Crystal record: InAlO2 (Cm)

InAlO2 was modelled from InAlS2 (Cm) by replacing S by O.

Our DFT code relaxed the cell in rVV10, with our DFT code's soft PAW datasets, plane waves to 420 eV, Gaussian smearing of 0.02 eV. That geometry also served for G0W0@r2SCAN (VASP). A copy was also relaxed with r2SCAN+rVV10 (our DFT code).

Computing times, on virtual CPUs of a shared AMD EPYC server
Method | k-points | One run
rVV10 (our DFT code) | 6×6×6 | 53 s on 1 CPU
r2SCAN+rVV10 (our DFT code) | 6×6×6 | 32 s on 1 CPU
HSE06 (VASP) | 3×3×3 | not given
HISS (our DFT code) | 3×3×3 | 34 s on 1 CPU
G0W0@r2SCAN (VASP) | 4×4×4 | not given
evGW0@r2SCAN (VASP) | 4×4×4 | not given
One run is the wall time to compute the 8-atom cell from scratch, at fixed geometry with those k-points, plus any analysis of its bands, orbitals and charges, which differs between methods.

The cell's proportions changed by 25% as it relaxed. The G0W0@r2SCAN k-mesh misses a band edge, which was reached by a step of 0.20 eV along the rVV10 bands. The geometry comes from the rVV10 functional, which tends to make lattice constants too large, by up to about 3%.

Property | rVV10 | G0W0@r2SCAN | r2SCAN+rVV10
Band gap (eV) | 0.54 | 1.46 | 0.15
Formation energy (eV/atom) | −2.181 | n/a | −2.199
Volume per atom (Å³) | 17.58 | n/a | 16.32
Harmonic-mean electron mass (m_e) | 0.417 | n/a | n/a
Harmonic-mean hole mass (m_e) | 0.46 | n/a | n/a
Highest TO phonon at Γ (cm⁻¹) | 840 | n/a | 881

In rVV10 the gap is indirect; the valence edge is mainly In s and O p; the conduction edge is mainly In p. The self-consistent evGW0@r2SCAN in the program VASP gives a band gap of 1.50 eV.

At 0 K, rVV10 finds it unstable against strain.

The crystal is monoclinic (Cm). Its primitive cell in extended XYZ format, in Å:
8
Lattice="2.5659 -6.205 -0.0107 2.5659 6.205 -0.0107 -2.5105 0 4.4266" pbc="T T T"
Al 2.509 0 1.807
Al 0.317 0 3.079
O 3.416 0 0.32
O -1.436 0 3.153
O 1.241 -1.266 2.15
O 1.241 1.266 2.15
In 2.698 -4.127 0.187
In 2.698 4.127 0.187

Al has 4 O at 1.74 to 1.82 Å.